Relaxed structures: K3InBr4

One point defect at a time was put into K3InBr4: Br vacancy (next to 1 In and 5 K); In vacancy. The perfect cell has 32 atoms. Its lattice was held, and the atoms relaxed.

K3InBr4 (I4/mmm), relaxed in r2SCAN+D3(BJ)-ATM:
{"group": "I4/mmm", "cell": {"a": 6.56, "c": 13.154}, "sites": [["Br", "4c", 0, 0.5, 0], ["Br", "4e", 0, 0, 0.2481], ["In", "2b", 0, 0, 0.5], ["K", "2a", 0, 0, 0], ["K", "4d", 0, 0.5, 0.25]]}

A neutral Br vacancy (next to 1 In and 5 K) in K3InBr4 (I4/mmm), 32-atom cell, spin-polarized, relaxed in HSE06:
{"group": "I4mm", "cell": {"a": 9.428, "c": 26.741}, "sites": [["Br", "2a", 0, 0, 0.125], ["Br", "2a", 0, 0, 0.3755], ["Br", "2a", 0, 0, 0.6164], ["Br", "4b", 0, 0.5, 0.1248], ["Br", "4b", 0, 0.5, 0.3741], ["Br", "8c", 0.2465, 0.2465, 0.9974], ["Br", "8c", 0.2489, 0.2489, 0.2511], ["In", "2a", 0, 0, 0.2488], ["In", "2a", 0, 0, 0.7705], ["In", "4b", 0, 0.5, 0.0002], ["K", "2a", 0, 0, 0.004], ["K", "2a", 0, 0, 0.4978], ["K", "4b", 0, 0.5, 0.2491], ["K", "8c", 0.2456, 0.2456, 0.6259], ["K", "8c", 0.2466, 0.2466, 0.3734]]}

A neutral Br vacancy (next to 1 In and 5 K) in K3InBr4 (I4/mmm), 32-atom cell, spin-polarized, relaxed in PBEsol:
{"group": "I4mm", "cell": {"a": 9.229, "c": 26.184}, "sites": [["Br", "2a", 0, 0, 0.1267], ["Br", "2a", 0, 0, 0.3747], ["Br", "2a", 0, 0, 0.6183], ["Br", "4b", 0, 0.5, 0.1237], ["Br", "4b", 0, 0.5, 0.3743], ["Br", "8c", 0.2475, 0.2475, 0.9981], ["Br", "8c", 0.25, 0.25, 0.2505], ["In", "2a", 0, 0, 0.2497], ["In", "2a", 0, 0, 0.7684], ["In", "4b", 0, 0.5, 0.4999], ["K", "2a", 0, 0, 0.005], ["K", "2a", 0, 0, 0.498], ["K", "4b", 0, 0.5, 0.2488], ["K", "8c", 0.2461, 0.2461, 0.6255], ["K", "8c", 0.2481, 0.2481, 0.3735]]}

A neutral Br vacancy (next to 1 In and 5 K) in K3InBr4 (I4/mmm), 32-atom cell, spin-polarized, relaxed in r2SCAN:
{"group": "I4mm", "cell": {"a": 9.344, "c": 26.498}, "sites": [["Br", "2a", 0, 0, 0.1248], ["Br", "2a", 0, 0, 0.3753], ["Br", "2a", 0, 0, 0.6173], ["Br", "4b", 0, 0.5, 0.1245], ["Br", "4b", 0, 0.5, 0.3735], ["Br", "8c", 0.2472, 0.2472, 0.9979], ["Br", "8c", 0.2494, 0.2494, 0.2507], ["In", "2a", 0, 0, 0.2488], ["In", "2a", 0, 0, 0.7725], ["In", "4b", 0, 0.5, 0.0004], ["K", "2a", 0, 0, 0.0035], ["K", "2a", 0, 0, 0.4979], ["K", "4b", 0, 0.5, 0.2487], ["K", "8c", 0.2459, 0.2459, 0.6257], ["K", "8c", 0.2474, 0.2474, 0.3734]]}

A neutral Br vacancy (next to 1 In and 5 K) in K3InBr4 (I4/mmm), 32-atom cell, spin-polarized, relaxed in r2SCAN+D3(BJ)-ATM:
{"group": "I4mm", "cell": {"a": 9.277, "c": 26.307}, "sites": [["Br", "2a", 0, 0, 0.1246], ["Br", "2a", 0, 0, 0.3752], ["Br", "2a", 0, 0, 0.6179], ["Br", "4b", 0, 0.5, 0.1245], ["Br", "4b", 0, 0.5, 0.3732], ["Br", "8c", 0.2476, 0.2476, 0.9981], ["Br", "8c", 0.25, 0.25, 0.2505], ["In", "2a", 0, 0, 0.2489], ["In", "2a", 0, 0, 0.7735], ["In", "4b", 0, 0.5, 0.0004], ["K", "2a", 0, 0, 0.0032], ["K", "2a", 0, 0, 0.498], ["K", "4b", 0, 0.5, 0.2485], ["K", "8c", 0.2461, 0.2461, 0.6256], ["K", "8c", 0.2481, 0.2481, 0.3734]]}

A neutral In vacancy in K3InBr4 (I4/mmm), 32-atom cell, spin-polarized, relaxed in HSE06:
{"group": "I4/mmm", "cell": {"a": 9.428, "c": 26.741}, "sites": [["Br", "4e", 0, 0, 0.116], ["Br", "4e", 0, 0, 0.3697], ["Br", "8f", 0.25, 0.25, 0.25], ["Br", "8g", 0, 0.5, 0.1238], ["Br", "8h", 0.2179, 0.2179, 0], ["In", "2a", 0, 0, 0], ["In", "4d", 0, 0.5, 0.25], ["K", "4c", 0, 0.5, 0], ["K", "4e", 0, 0, 0.248], ["K", "16m", 0.2456, 0.2456, 0.3758]]}

A neutral In vacancy in K3InBr4 (I4/mmm), 32-atom cell, spin-polarized, relaxed in PBEsol:
{"group": "I4/mmm", "cell": {"a": 9.229, "c": 26.184}, "sites": [["Br", "4e", 0, 0, 0.1157], ["Br", "4e", 0, 0, 0.3693], ["Br", "8f", 0.25, 0.25, 0.25], ["Br", "8g", 0, 0.5, 0.1249], ["Br", "8h", 0.2208, 0.2208, 0], ["In", "2a", 0, 0, 0], ["In", "4d", 0, 0.5, 0.25], ["K", "4c", 0, 0.5, 0], ["K", "4e", 0, 0, 0.2473], ["K", "16m", 0.2455, 0.2455, 0.3754]]}

A neutral In vacancy in K3InBr4 (I4/mmm), 32-atom cell, spin-polarized, relaxed in r2SCAN:
{"group": "I4/mmm", "cell": {"a": 9.344, "c": 26.498}, "sites": [["Br", "4e", 0, 0, 0.1165], ["Br", "4e", 0, 0, 0.3697], ["Br", "8f", 0.25, 0.25, 0.25], ["Br", "8g", 0, 0.5, 0.1239], ["Br", "8h", 0.2199, 0.2199, 0], ["In", "2a", 0, 0, 0], ["In", "4d", 0, 0.5, 0.25], ["K", "4c", 0, 0.5, 0], ["K", "4e", 0, 0, 0.2475], ["K", "16m", 0.2458, 0.2458, 0.3757]]}

A neutral In vacancy in K3InBr4 (I4/mmm), 32-atom cell, spin-polarized, relaxed in r2SCAN+D3(BJ)-ATM:
{"group": "I4/mmm", "cell": {"a": 9.277, "c": 26.307}, "sites": [["Br", "4e", 0, 0, 0.1169], ["Br", "4e", 0, 0, 0.3704], ["Br", "8f", 0.25, 0.25, 0.25], ["Br", "8g", 0, 0.5, 0.1239], ["Br", "8h", 0.2212, 0.2212, 0], ["In", "2a", 0, 0, 0], ["In", "4d", 0, 0.5, 0.25], ["K", "4c", 0, 0.5, 0], ["K", "4e", 0, 0, 0.2475], ["K", "16m", 0.2458, 0.2458, 0.3757]]}
